Relaxed structures: CaAuZn2Sn

In CaAuZn2Sn, a fraction x of the Au atoms was replaced by Cu. Every composition used one cell of 10 atoms with 2 of these sites, and the atoms and the lattice relaxed.

CaAuZn2Sn (Fmm2), relaxed in PBEsol (our DFT code):
{"group": "Fmm2", "cell": {"a": 5.887, "b": 5.891, "c": 12.023}, "sites": [["Au", "4a", 0, 0, 0.607], ["Ca", "4a", 0, 0, 0.0118], ["Sn", "4a", 0, 0, 0.3823], ["Zn", "8b", 0.25, 0.25, 0.238]]}

CaAuZn2Sn (Fmm2), relaxed in N12 (VASP):
{"group": "Fmm2", "cell": {"a": 5.831, "b": 5.832, "c": 12.295}, "sites": [["Au", "4a", 0, 0, 0.3949], ["Ca", "4a", 0, 0, 0.9885], ["Sn", "4a", 0, 0, 0.6159], ["Zn", "8b", 0.25, 0.25, 0.2618]]}

CaAuZn2Sn (Fmm2), relaxed in HSE06 (our DFT code):
{"group": "Fmm2", "cell": {"a": 5.979, "b": 5.985, "c": 12.171}, "sites": [["Au", "4a", 0, 0, 0.3933], ["Ca", "4a", 0, 0, 0.9903], ["Sn", "4a", 0, 0, 0.617], ["Zn", "8b", 0.25, 0.25, 0.2611]]}

CaAuZn2Sn (Fmm2), relaxed in HISS+SOC (our DFT code):
{"group": "Fmm2", "cell": {"a": 5.961, "b": 5.964, "c": 12.097}, "sites": [["Au", "4a", 0, 0, 0.3936], ["Ca", "4a", 0, 0, 0.9902], ["Sn", "4a", 0, 0, 0.6172], ["Zn", "8b", 0.25, 0.25, 0.2609]]}

CaAuZn2Sn (Fmm2), relaxed in rev-vdW-DF2 (CP2K):
{"group": "Fmm2", "cell": {"a": 5.959, "b": 5.965, "c": 12.388}, "sites": [["Au", "4a", 0, 0, 0.3938], ["Ca", "4a", 0, 0, 0.9827], ["Sn", "4a", 0, 0, 0.6174], ["Zn", "8b", 0.25, 0.25, 0.2644]]}

Ca2CuAuZn4Sn2 (Amm2), relaxed in N12 (VASP) (doubtful: it relaxed to a cell whose proportions differ from the given one's by over 8%):
{"group": "Amm2", "cell": {"a": 5.816, "b": 5.795, "c": 12.007}, "sites": [["Au", "2a", 0, 0, 0.3913], ["Ca", "2a", 0, 0, 0.9834], ["Ca", "2b", 0.5, 0, 0.4894], ["Cu", "2b", 0.5, 0, 0.8948], ["Sn", "2a", 0, 0, 0.6187], ["Sn", "2b", 0.5, 0, 0.1087], ["Zn", "8f", 0.2657, 0.2443, 0.7648]]}

Ca2CuAuZn4Sn2 (Amm2), relaxed in r2SCAN (our DFT code):
{"group": "Amm2", "cell": {"a": 6.061, "b": 6.021, "c": 11.328}, "sites": [["Au", "2a", 0, 0, 0.6205], ["Ca", "2a", 0, 0, 0.0097], ["Ca", "2b", 0.5, 0, 0.506], ["Cu", "2b", 0.5, 0, 0.1095], ["Sn", "2a", 0, 0, 0.3775], ["Sn", "2b", 0.5, 0, 0.8881], ["Zn", "8f", 0.2717, 0.2394, 0.2358]]}

Ca2CuAuZn4Sn2 (Amm2), relaxed in HSE06 (our DFT code):
{"group": "Amm2", "cell": {"a": 6.106, "b": 6.056, "c": 11.487}, "sites": [["Au", "2a", 0, 0, 0.3853], ["Ca", "2a", 0, 0, 0.9914], ["Ca", "2b", 0.5, 0, 0.4974], ["Cu", "2b", 0.5, 0, 0.8886], ["Sn", "2a", 0, 0, 0.6239], ["Sn", "2b", 0.5, 0, 0.1089], ["Zn", "8f", 0.2683, 0.247, 0.7625]]}

Ca2CuAuZn4Sn2 (Amm2), relaxed in HISS+SOC (our DFT code):
{"group": "Amm2", "cell": {"a": 6.082, "b": 6.035, "c": 11.456}, "sites": [["Au", "2a", 0, 0, 0.3873], ["Ca", "2a", 0, 0, 0.9912], ["Ca", "2b", 0.5, 0, 0.4979], ["Cu", "2b", 0.5, 0, 0.8879], ["Sn", "2a", 0, 0, 0.6248], ["Sn", "2b", 0.5, 0, 0.1089], ["Zn", "8f", 0.2664, 0.2499, 0.7619]]}

Ca2CuAuZn4Sn2 (Amm2), relaxed in rev-vdW-DF2 (CP2K):
{"group": "Amm2", "cell": {"a": 6.007, "b": 5.979, "c": 11.896}, "sites": [["Au", "2a", 0, 0, 0.3875], ["Ca", "2a", 0, 0, 0.981], ["Ca", "2b", 0.5, 0, 0.4867], ["Cu", "2b", 0.5, 0, 0.8912], ["Sn", "2a", 0, 0, 0.6218], ["Sn", "2b", 0.5, 0, 0.1086], ["Zn", "8f", 0.2684, 0.2453, 0.7672]]}

CaCuZn2Sn (Fmm2), relaxed in PBEsol (our DFT code):
{"group": "Fmm2", "cell": {"a": 5.846, "b": 5.857, "c": 11.343}, "sites": [["Ca", "4a", 0, 0, 0.013], ["Cu", "4a", 0, 0, 0.6128], ["Sn", "4a", 0, 0, 0.3876], ["Zn", "8b", 0.25, 0.25, 0.2319]]}

CaCuZn2Sn (Fmm2), relaxed in N12 (VASP) (doubtful: it relaxed to a cell whose proportions differ from the given one's by over 8%):
{"group": "Fmm2", "cell": {"a": 5.65, "b": 5.65, "c": 12.15}, "sites": [["Ca", "4a", 0, 0, 0.9813], ["Cu", "4a", 0, 0, 0.3941], ["Sn", "4a", 0, 0, 0.6102], ["Zn", "8b", 0.25, 0.25, 0.2686]]}

CaCuZn2Sn (Fmm2), relaxed in HSE06 (our DFT code):
{"group": "Fmm2", "cell": {"a": 6.024, "b": 6.027, "c": 11.346}, "sites": [["Ca", "4a", 0, 0, 0.9929], ["Cu", "4a", 0, 0, 0.3861], ["Sn", "4a", 0, 0, 0.6133], ["Zn", "8b", 0.25, 0.25, 0.2653]]}

CaCuZn2Sn (Fmm2), relaxed in HISS+SOC (our DFT code):
{"group": "Fmm2", "cell": {"a": 6.013, "b": 6.016, "c": 11.306}, "sites": [["Ca", "4a", 0, 0, 0.9934], ["Cu", "4a", 0, 0, 0.3866], ["Sn", "4a", 0, 0, 0.6141], ["Zn", "8b", 0.25, 0.25, 0.2643]]}

CaCuZn2Sn (Fmm2), relaxed in rev-vdW-DF2 (CP2K):
{"group": "Fmm2", "cell": {"a": 5.958, "b": 5.969, "c": 11.606}, "sites": [["Ca", "4a", 0, 0, 0.0155], ["Cu", "4a", 0, 0, 0.6135], ["Sn", "4a", 0, 0, 0.3882], ["Zn", "8b", 0.25, 0.25, 0.23]]}
